Computed properties of InGa2PSb2 (Cm)

This crystal was derived from InGa2AsSb2 (Cm; itself made from GaSb by substitution) by replacing As by P.

How was it computed?
Structure relaxed by r2SCAN in our DFT code. Also run on that structure: the hybrid HSE06 (VASP).

Computing times, on virtual CPUs of a shared AMD EPYC server
Method | k-points | One run
r2SCAN (our DFT code) | 9×7×9 | 2.4 min on 2 CPUs
LAK (VASP) | 9×7×9 | not given
M06 (VASP) | 5×4×5 | not given
HSE06 (VASP) | 8×6×8 | not given
One run is the wall time to compute the 6-atom cell from scratch, at fixed geometry with those k-points, plus any analysis of its bands, orbitals and charges, which differs between methods. HSE06 (VASP) takes its exact exchange from every second k-point along each axis.

Spin-orbit coupling is left out of the properties listed below, though the crystal holds Sb. The formation energy's elemental references include orthorhombic P. For the thermal conductivity, force constants were fitted to randomly displaced supercells, with k-meshes of their own, for the phonons' Boltzmann equation with three-phonon, four-phonon and isotope scattering. The crystal is perfect, ordered and at its 0 K volume, and conduction and scattering by electrons are left out. With r2SCAN or PBEsol, half of about 90 measured crystals came within a fifth and nine in ten within a factor of 2, not counting the softest and most anharmonic, for which no value is given. Where a gap was too narrow for Born charges, long-range dipole forces are left out, which in tests changed a value by up to about 10%. A random alloy can conduct several times less than an ordered one, and tens of times less if its masses differ widely. A learned potential lacks long-range dipole forces, and is typically 10 to 25% from DFT.

Where are the atoms?
data_InGa2PSb2
_symmetry_space_group_name_H-M 'Cm'
_symmetry_Int_Tables_number 8
_cell_length_a 14.164
_cell_length_b 4.256
_cell_length_c 6.05
_cell_angle_alpha 90
_cell_angle_beta 114.87
_cell_angle_gamma 90
loop_
_atom_site_label
_atom_site_fract_x
_atom_site_fract_y
_atom_site_fract_z
Ga1 0.9851 0 0.002
Ga2 0.3362 0 0.3069
P1 0.8414 0 0.1044
In1 0.6797 0 0.6969
Sb1 0.4906 0 0.7499
Sb2 0.1671 0 0.39

What does the calculation predict?
Band gap (eV): r2SCAN gives 0.12, HSE06 gives 0.46
Formation energy (eV/atom): r2SCAN gives −0.259
Volume per atom (Å³): r2SCAN gives 27.57
Mean lattice thermal conductivity at 300 K (W/(m K)): r2SCAN gives 13.6

The r2SCAN gap is so narrow that the bands may be crossed or inverted. M06 typically makes a semiconductor's gap 0.5 eV too wide. The hybrid M06 in the program VASP disagrees on the band gap, giving 0.72 eV. PBEsol in our DFT code disagrees on the formation energy, giving −0.137 eV/atom.

What is known of its stability?
At 0 K, r2SCAN finds no imaginary vibration at the zone centre.